Relaxed structures: Ag5SbS4

A uniaxial stress strained Ag5SbS4 along [100]. Positive strain is tensile. Indices refer to the conventional cell of the ordered crystal (C2/m). The atoms and the rest of the lattice relaxed, so that the only stress is the imposed one.

Ag5SbS4 (C2/m), -2% uniaxial strain along [100], relaxed in r2SCAN (VASP):
{"group": "C2/m", "cell": {"a": 15.723, "b": 3.951, "c": 6.631, "beta": 102.76}, "sites": [["Ag", "2a", 0, 0, 0], ["Ag", "4i", 0.1941, 0.5, 0.1544], ["Ag", "4i", 0.1959, 0.5, 0.5929], ["S", "4i", 0.058, 0.5, 0.2751], ["S", "4i", 0.1477, 0, 0.8203], ["Sb", "2c", 0, 0, 0.5]]}

Ag5SbS4 (C2/m), -2% uniaxial strain along [100], relaxed in PBEsol (VASP):
{"group": "C2/m", "cell": {"a": 15.625, "b": 3.872, "c": 6.491, "beta": 102.27}, "sites": [["Ag", "2a", 0, 0, 0], ["Ag", "4i", 0.1949, 0.5, 0.59], ["Ag", "4i", 0.1963, 0.5, 0.1499], ["S", "4i", 0.0593, 0.5, 0.2693], ["S", "4i", 0.146, 0, 0.8242], ["Sb", "2c", 0, 0, 0.5]]}

Ag5SbS4 (C2/m), -2% uniaxial strain along [100], relaxed in SOGGA (VASP):
{"group": "C2/m", "cell": {"a": 15.555, "b": 3.831, "c": 6.465, "beta": 102.5}, "sites": [["Ag", "2a", 0, 0, 0], ["Ag", "4i", 0.1951, 0.5, 0.5889], ["Ag", "4i", 0.196, 0.5, 0.146], ["S", "4i", 0.0597, 0.5, 0.2698], ["S", "4i", 0.1456, 0, 0.8253], ["Sb", "2c", 0, 0, 0.5]]}

Ag5SbS4 (C2/m), -1% uniaxial strain along [100], relaxed in r2SCAN (VASP):
{"group": "C2/m", "cell": {"a": 15.892, "b": 3.931, "c": 6.608, "beta": 103.16}, "sites": [["Ag", "2a", 0, 0, 0], ["Ag", "4i", 0.1938, 0.5, 0.1518], ["Ag", "4i", 0.1965, 0.5, 0.5924], ["S", "4i", 0.0588, 0.5, 0.2754], ["S", "4i", 0.1483, 0, 0.8208], ["Sb", "2c", 0, 0, 0.5]]}

Ag5SbS4 (C2/m), -1% uniaxial strain along [100], relaxed in PBEsol (VASP):
{"group": "C2/m", "cell": {"a": 15.793, "b": 3.854, "c": 6.47, "beta": 102.76}, "sites": [["Ag", "2a", 0, 0, 0], ["Ag", "4i", 0.1956, 0.5, 0.5898], ["Ag", "4i", 0.196, 0.5, 0.1475], ["S", "4i", 0.0603, 0.5, 0.27], ["S", "4i", 0.1466, 0, 0.8251], ["Sb", "2c", 0, 0, 0.5]]}

Ag5SbS4 (C2/m), -1% uniaxial strain along [100], relaxed in SOGGA (VASP):
{"group": "C2/m", "cell": {"a": 15.723, "b": 3.815, "c": 6.428, "beta": 102.33}, "sites": [["Ag", "2a", 0, 0, 0], ["Ag", "4i", 0.1952, 0.5, 0.5883], ["Ag", "4i", 0.1971, 0.5, 0.1438], ["S", "4i", 0.0613, 0.5, 0.2695], ["S", "4i", 0.145, 0, 0.825], ["Sb", "2c", 0, 0, 0.5]]}

Ag5SbS4 (C2/m), +1% uniaxial strain along [100], relaxed in r2SCAN (VASP):
{"group": "C2/m", "cell": {"a": 16.213, "b": 3.901, "c": 6.562, "beta": 103.76}, "sites": [["Ag", "2a", 0, 0, 0], ["Ag", "4i", 0.1934, 0.5, 0.1476], ["Ag", "4i", 0.1974, 0.5, 0.5916], ["S", "4i", 0.0603, 0.5, 0.276], ["S", "4i", 0.1491, 0, 0.8212], ["Sb", "2c", 0, 0, 0.5]]}

Ag5SbS4 (C2/m), +1% uniaxial strain along [100], relaxed in PBEsol (VASP):
{"group": "C2/m", "cell": {"a": 16.112, "b": 3.826, "c": 6.422, "beta": 103.33}, "sites": [["Ag", "2a", 0, 0, 0], ["Ag", "4i", 0.1959, 0.5, 0.1444], ["Ag", "4i", 0.1964, 0.5, 0.5895], ["S", "4i", 0.062, 0.5, 0.2708], ["S", "4i", 0.1473, 0, 0.826], ["Sb", "2c", 0, 0, 0.5]]}

Ag5SbS4 (C2/m), +1% uniaxial strain along [100], relaxed in SOGGA (VASP):
{"group": "C2/m", "cell": {"a": 16.041, "b": 3.788, "c": 6.364, "beta": 102.28}, "sites": [["Ag", "2a", 0, 0, 0], ["Ag", "4i", 0.1955, 0.5, 0.5877], ["Ag", "4i", 0.1986, 0.5, 0.1406], ["S", "4i", 0.0637, 0.5, 0.2695], ["S", "4i", 0.1446, 0, 0.8252], ["Sb", "2c", 0, 0, 0.5]]}

Ag5SbS4 (C2/m), +2% uniaxial strain along [100], relaxed in r2SCAN (VASP):
{"group": "C2/m", "cell": {"a": 16.374, "b": 3.888, "c": 6.54, "beta": 104.07}, "sites": [["Ag", "2a", 0, 0, 0], ["Ag", "4i", 0.1932, 0.5, 0.1458], ["Ag", "4i", 0.1979, 0.5, 0.5914], ["S", "4i", 0.061, 0.5, 0.2765], ["S", "4i", 0.1495, 0, 0.8213], ["Sb", "2c", 0, 0, 0.5]]}

Ag5SbS4 (C2/m), +2% uniaxial strain along [100], relaxed in PBEsol (VASP):
{"group": "C2/m", "cell": {"a": 16.272, "b": 3.812, "c": 6.41, "beta": 103.97}, "sites": [["Ag", "2a", 0, 0, 0], ["Ag", "4i", 0.1951, 0.5, 0.143], ["Ag", "4i", 0.1972, 0.5, 0.5896], ["S", "4i", 0.0625, 0.5, 0.2721], ["S", "4i", 0.1482, 0, 0.8266], ["Sb", "2c", 0, 0, 0.5]]}

Ag5SbS4 (C2/m), +2% uniaxial strain along [100], relaxed in SOGGA (VASP):
{"group": "C2/m", "cell": {"a": 16.199, "b": 3.774, "c": 6.353, "beta": 102.89}, "sites": [["Ag", "2a", 0, 0, 0], ["Ag", "4i", 0.1961, 0.5, 0.5879], ["Ag", "4i", 0.1978, 0.5, 0.14], ["S", "4i", 0.064, 0.5, 0.2706], ["S", "4i", 0.1455, 0, 0.8259], ["Sb", "2c", 0, 0, 0.5]]}

Ag5SbS4 (C2/m), +2% uniaxial strain along [100], other dimensions held, relaxed in r2SCAN (VASP):
{"group": "C2/m", "cell": {"a": 16.373, "b": 3.917, "c": 6.588, "beta": 103.65}, "sites": [["Ag", "2a", 0, 0, 0], ["Ag", "4i", 0.1938, 0.5, 0.1496], ["Ag", "4i", 0.1967, 0.5, 0.5916], ["S", "4i", 0.0605, 0.5, 0.2756], ["S", "4i", 0.1496, 0, 0.8194], ["Sb", "2c", 0, 0, 0.5]]}

Ag5SbS4 (C2/m), +2% uniaxial strain along [100], other dimensions held, relaxed in PBEsol (VASP):
{"group": "C2/m", "cell": {"a": 16.271, "b": 3.84, "c": 6.448, "beta": 103.16}, "sites": [["Ag", "2a", 0, 0, 0], ["Ag", "4i", 0.1959, 0.5, 0.5892], ["Ag", "4i", 0.1963, 0.5, 0.1462], ["S", "4i", 0.0622, 0.5, 0.2702], ["S", "4i", 0.148, 0, 0.8241], ["Sb", "2c", 0, 0, 0.5]]}

Ag5SbS4 (C2/m), +2% uniaxial strain along [100], other dimensions held, relaxed in SOGGA (VASP):
{"group": "C2/m", "cell": {"a": 16.2, "b": 3.802, "c": 6.397, "beta": 102.38}, "sites": [["Ag", "2a", 0, 0, 0], ["Ag", "4i", 0.1953, 0.5, 0.5875], ["Ag", "4i", 0.1984, 0.5, 0.1421], ["S", "4i", 0.0637, 0.5, 0.2693], ["S", "4i", 0.1456, 0, 0.8238], ["Sb", "2c", 0, 0, 0.5]]}
